Relaxed structures: Pt3Pd2Ni3Si4

In Pt3Pd2Ni3Si4, one Si atom in 8 (next to 2 Ni, 1 Pd and 4 Pt) was replaced by Ga, Ge or As. All runs used one cell of 24 atoms, in which the atoms and the lattice relaxed.

Ga substituting for Si (next to 2 Ni, 1 Pd and 4 Pt) in Pt3Pd2Ni3Si4 (Pm), 1 in 8, relaxed in PBE:
24
Lattice="0 -7.238 0 -0.0827 -3.619 -6.2484 7.2394 3.619 -0.002" pbc="T T T"
Pd 2.733 -7.242 -6.176
Pd 2.733 -3.615 -6.176
Ni 5.942 -7.281 -5.403
Ni 5.942 -3.576 -5.403
Si 0.769 -7.276 -4.685
Ga 4.489 -5.429 -4.668
Si 0.769 -3.581 -4.685
Si 4.552 -1.81 -4.627
Pt 2.125 -5.429 -4.003
Pt 2.275 -1.81 -3.999
Pt 6.651 -5.429 -3.315
Pt 6.589 -1.81 -3.307
Pt 4.252 -3.613 -2.818
Pt 4.252 -0.006 -2.818
Ni 1.285 -7.253 -2.248
Ni 1.285 -3.604 -2.248
Si 2.637 -5.429 -1.633
Si 2.656 -1.81 -1.588
Si 6.443 -3.642 -1.453
Si 6.443 0.023 -1.453
Pd 4.982 -1.81 -0.814
Pd 4.917 1.81 -0.754
Ni 0.574 -5.429 -0.367
Ni 0.587 -1.81 -0.364

Ge substituting for Si (next to 2 Ni, 1 Pd and 4 Pt) in Pt3Pd2Ni3Si4 (Pm), 1 in 8, relaxed in PBE:
24
Lattice="0 -7.1392 0 -0.1088 -3.5696 -6.3736 7.219 3.5696 0.0281" pbc="T T T"
Pd 2.632 -7.142 -6.292
Pd 2.632 -3.567 -6.292
Ni 5.918 -7.168 -5.506
Ni 5.918 -3.541 -5.506
Si 0.749 -7.16 -4.749
Ge 4.498 -5.354 -4.737
Si 0.749 -3.548 -4.749
Si 4.528 -1.785 -4.712
Pt 2.265 -1.785 -4.058
Pt 2.174 -5.354 -4.046
Pt 6.568 -1.785 -3.372
Pt 6.613 -5.354 -3.347
Pt 4.265 -3.556 -2.85
Pt 4.265 -0.014 -2.85
Ni 1.271 -7.148 -2.3
Ni 1.271 -3.56 -2.3
Si 2.623 -5.354 -1.642
Si 2.636 -1.785 -1.633
Si 6.42 -3.582 -1.45
Si 6.42 0.012 -1.45
Pd 4.92 -1.785 -0.772
Pd 4.878 1.785 -0.726
Ni 0.552 -5.354 -0.403
Ni 0.556 -1.785 -0.404

As substituting for Si (next to 2 Ni, 1 Pd and 4 Pt) in Pt3Pd2Ni3Si4 (Pm), 1 in 8, relaxed in PBE:
24
Lattice="0 -7.0475 0 -0.1349 -3.5237 -6.4834 7.2297 3.5237 0.0586" pbc="T T T"
Pd 2.54 -7.06 -6.391
Pd 2.54 -3.511 -6.391
Ni 5.934 -7.055 -5.595
Ni 5.934 -3.516 -5.595
Si 0.739 -7.07 -4.803
As 4.528 -5.286 -4.789
Si 0.739 -3.501 -4.803
Si 4.532 -1.762 -4.776
Pt 2.209 -5.286 -4.094
Pt 2.285 -1.762 -4.091
Pt 6.583 -1.762 -3.466
Pt 6.621 -5.286 -3.381
Pt 4.284 -3.505 -2.841
Pt 4.284 -0.019 -2.841
Ni 1.261 -7.051 -2.343
Ni 1.261 -3.52 -2.343
Si 2.629 -5.286 -1.661
Si 2.622 -1.762 -1.651
Si 6.419 -3.526 -1.452
Si 6.419 0.002 -1.452
Pd 4.879 -1.762 -0.738
Pd 4.861 1.762 -0.682
Ni 0.517 -5.286 -0.47
Ni 0.516 -1.762 -0.45
